Relaxed structures: Cd5S3Se2

Biaxial strain was applied to Cd5S3Se2 in the (11-20) plane. Positive strain is tensile. Indices refer to the conventional cell of the ordered crystal (R3m). The atoms and the rest of the lattice relaxed, so that the only stress is the imposed one.

Cd5S3Se2 (R3m), -0.5% biaxial strain in the (11-20) plane, relaxed in PBEsol:
{"group": "Cm", "cell": {"a": 7.218, "b": 4.212, "c": 17.213, "beta": 98.04}, "sites": [["Cd", "2a", 0.0374, 0.5, 0.6069], ["Cd", "2a", 0.1336, 0, 0.3966], ["Cd", "2a", 0.2335, 0.5, 0.2036], ["Cd", "2a", 0.267, 0, 0.8004], ["Cd", "2a", 0.4962, 0.5, 0.9933], ["S", "2a", 0.0835, 0, 0.249], ["S", "2a", 0.2177, 0, 0.6524], ["S", "2a", 0.4472, 0.5, 0.8457], ["Se", "2a", 0.1799, 0.5, 0.0494], ["Se", "2a", 0.4874, 0, 0.4527]]}

Cd5S3Se2 (R3m), -1% biaxial strain in the (11-20) plane, relaxed in PBEsol:
{"group": "Cm", "cell": {"a": 7.182, "b": 4.236, "c": 17.126, "beta": 98.04}, "sites": [["Cd", "2a", 0.04, 0.5, 0.6072], ["Cd", "2a", 0.1363, 0, 0.3968], ["Cd", "2a", 0.2326, 0.5, 0.2039], ["Cd", "2a", 0.2668, 0, 0.8007], ["Cd", "2a", 0.4932, 0.5, 0.9935], ["S", "2a", 0.084, 0, 0.2488], ["S", "2a", 0.2185, 0, 0.6521], ["S", "2a", 0.4452, 0.5, 0.8454], ["Se", "2a", 0.175, 0.5, 0.0492], ["Se", "2a", 0.4918, 0, 0.4525]]}

Cd5S3Se2 (R3m), -1.5% biaxial strain in the (11-20) plane, relaxed in PBEsol:
{"group": "Cm", "cell": {"a": 7.145, "b": 4.261, "c": 17.04, "beta": 98.04}, "sites": [["Cd", "2a", 0.0423, 0.5, 0.6075], ["Cd", "2a", 0.1389, 0, 0.397], ["Cd", "2a", 0.2316, 0.5, 0.2042], ["Cd", "2a", 0.2668, 0, 0.8009], ["Cd", "2a", 0.4905, 0.5, 0.9937], ["S", "2a", 0.0845, 0, 0.2485], ["S", "2a", 0.2191, 0, 0.6518], ["S", "2a", 0.4433, 0.5, 0.8451], ["Se", "2a", 0.1702, 0.5, 0.0489], ["Se", "2a", 0.4961, 0, 0.4523]]}

Cd5S3Se2 (R3m), -1.5% biaxial strain in the (11-20) plane, other dimensions held, relaxed in PBEsol:
{"group": "Cm", "cell": {"a": 7.145, "b": 4.188, "c": 17.04, "beta": 98.04}, "sites": [["Cd", "2a", 0.0387, 0.5, 0.6072], ["Cd", "2a", 0.1352, 0, 0.3966], ["Cd", "2a", 0.2332, 0.5, 0.2039], ["Cd", "2a", 0.2669, 0, 0.8006], ["Cd", "2a", 0.4944, 0.5, 0.9932], ["S", "2a", 0.0838, 0, 0.2488], ["S", "2a", 0.2181, 0, 0.6522], ["S", "2a", 0.4461, 0.5, 0.8454], ["Se", "2a", 0.1772, 0.5, 0.0494], ["Se", "2a", 0.4898, 0, 0.4528]]}
